Crystal record: MoIrZn (P4mm)

The starting structure is a calculated one from the Alexandria database (agm005702756).

We optimised the atoms and lattice with plane-wave r2SCAN in our DFT code, keeping the symmetry. For comparison we relaxed it with the hybrid HSE06 (our DFT code).

Computing times, on virtual CPUs of a shared AMD EPYC server
Method | k-points | One run
r2SCAN (our DFT code) | 14×14×4 | 82 s on 1 CPU
r2SCAN+SOC (our DFT code) | 14×14×4 | 80 s on 2 CPUs
MS1 (VASP) | 14×14×4 | not given
HSE06 (our DFT code) | 11×11×3 | 45 s on 4 CPUs
HISS+SOC (our DFT code) | 11×11×3 | 1.8 min on 16 CPUs
One run is the wall time to compute the 6-atom cell from scratch, at fixed geometry with those k-points, plus any analysis of its bands, orbitals and charges, which differs between methods.

The plasma energy is the unscreened one, from the bands' slopes on the Fermi surface, which was sampled on a fine grid of its own, and not on the k-mesh. It is not the plasmon's energy, which is shifted by transitions between bands. Among metals that have been measured, Drude fits to optical data mostly come within 10% of such values for simple and noble metals. They are up to about 40% lower for transition metals and their compounds, and lower still for strongly correlated ones. The mean over directions is a root mean square, and can be far from the value in any one direction: here the values in the basal plane and along c differ by a factor of up to 1.8. Spin-orbit coupling can matter with Ir: in tests on metals with 5d elements, it lowered the plasma energy by 5% typically and 17% at most. The resistivity is only the part that phonons cause in a perfect, ordered crystal, by the Boltzmann equation with harmonic phonons and no thermal expansion. In tests, half of 74 compounds measured 1.1 to 2 times r2SCAN's value, or 1.2 to 2.1 times PBEsol's, in part from their defects. A quarter measured more, carbides often several times as much, and a few about a third less than was computed. Spin-orbit coupling is left out, and can matter with Ir: in tests with Ta, W, Re, Ir and Pt, leaving it out put the resistivity 4 to 36% low. The mean over directions is the inverse of the mean conductivity, and is near a polycrystal's value. HSE06 tends to make a metal's bands too wide and its moments too large, so a GGA is often nearer to measurement.

data_MoIrZn
_symmetry_space_group_name_H-M 'P4mm'
_symmetry_Int_Tables_number 99
_cell_length_a 2.792
_cell_length_b 2.792
_cell_length_c 11.082
_cell_angle_alpha 90
_cell_angle_beta 90
_cell_angle_gamma 90
loop_
_atom_site_label
_atom_site_fract_x
_atom_site_fract_y
_atom_site_fract_z
Zn1 0 0 0.6656
Zn2 0.5 0.5 0.8258
Mo1 0 0 0.9976
Mo2 0 0 0.344
Ir1 0.5 0.5 0.164
Ir2 0.5 0.5 0.506

Formation energy (eV/atom): r2SCAN gives −0.214, HSE06 gives −0.229
Volume per atom (Å³): r2SCAN gives 14.40, HSE06 gives 14.40
Resistivity from phonons at 300 K (mean over directions), in μΩ cm: r2SCAN gives 17.6
Drude plasma energy (mean over directions), in eV: r2SCAN gives 5.17

It has no band gap in r2SCAN, and the states at the Fermi level are mainly Mo d and Ir d. It has none in HSE06 or HISS+SOC either.

At 0 K, r2SCAN finds no imaginary vibration in a supercell of 300 atoms.